Relaxed structures: BaPd2PAs

In BaPd2PAs, a fraction x of the As atoms was replaced by Sb. Every composition used one cell of 15 atoms with 3 of these sites, and the atoms and the lattice relaxed.

BaPd2PAs (Cm), relaxed in PBEsol (VASP):
{"group": "Cm", "cell": {"a": 6.033, "b": 6.051, "c": 5.685, "beta": 90.09}, "sites": [["As", "2a", 0.0003, 0.5, 0.7386], ["Ba", "2a", 0, 0, 0.0021], ["P", "2a", 0.4998, 0, 0.2899], ["Pd", "4b", 0.25, 0.2499, 0.4847]]}

BaPd2PSb (Cm), relaxed in PBEsol (VASP):
{"group": "Cm", "cell": {"a": 6.117, "b": 6.134, "c": 6.011, "beta": 90.11}, "sites": [["Ba", "2a", 0.0001, 0, 0.029], ["P", "2a", 0.4996, 0, 0.2902], ["Pd", "4b", 0.25, 0.2501, 0.4693], ["Sb", "2a", 0.0003, 0.5, 0.7421]]}
